In8P7Sb (Cm)

The starting structure is that of InP (F-43m), with 1/8 of the P replaced by Sb in one ordered arrangement.

How was it computed?
VASP relaxed the cell in PBE, with PBE PAW potentials (P, In_d, Sb), a 450 eV cutoff, Gaussian smearing of 0.02 eV. That geometry also served for the hybrid HSE03 (VASP). A copy was also relaxed with the machine-learned potential PET-OMat-S.

Computing times, on virtual CPUs of a shared server
Method | k-points | One run
PBE (VASP) | 6×3×6 | not given
SCAN (GPAW) | 6×3×6 | 56 min on 8 CPUs
HSE03 (VASP) | 3×2×3 | not given
PET-OMat-S | n/a | under 1 s on 1 CPU
One run is the wall time to compute the 16-atom cell from scratch, at fixed geometry with those k-points, plus any analysis of its bands, orbitals and charges, which differs between methods.

The formation energy's elemental references include orthorhombic P.

Where are the atoms?
data_In8P7Sb
_symmetry_space_group_name_H-M 'Cm'
_symmetry_Int_Tables_number 8
_cell_length_a 28.025
_cell_length_b 4.271
_cell_length_c 7.403
_cell_angle_alpha 90
_cell_angle_beta 95.05
_cell_angle_gamma 90
loop_
_atom_site_label
_atom_site_fract_x
_atom_site_fract_y
_atom_site_fract_z
P1 0.4083 0 0.4688
P2 0.7848 0 0.5893
P3 0.5272 0 0.8463
P4 0.904 0 0.9683
P5 0.2827 0 0.0992
P6 0.6562 0 0.22
P7 0.0298 0 0.3382
In1 0.9963 0 0.9994
In2 0.3755 0 0.1295
In3 0.75 0 0.2487
In4 0.1222 0 0.3562
In5 0.5011 0 0.4992
In6 0.8773 0 0.6216
In7 0.2581 0 0.7534
In8 0.6192 0 0.8933
Sb1 0.1574 0 0.7186

What is known of its stability?
At 0 K, PET-OMat-S finds no imaginary vibration in a supercell of 32 atoms.

What does the calculation predict?
Property | PBE | HSE03 | PET-OMat-S
Band gap (eV) | 0.00 | 0.27 | n/a
Formation energy (eV/atom) | −0.196 | n/a | −0.195
Volume per atom (Å³) | 27.58 | n/a | 27.58
Bulk modulus (GPa) | n/a | n/a | 53

It has no band gap in PBE.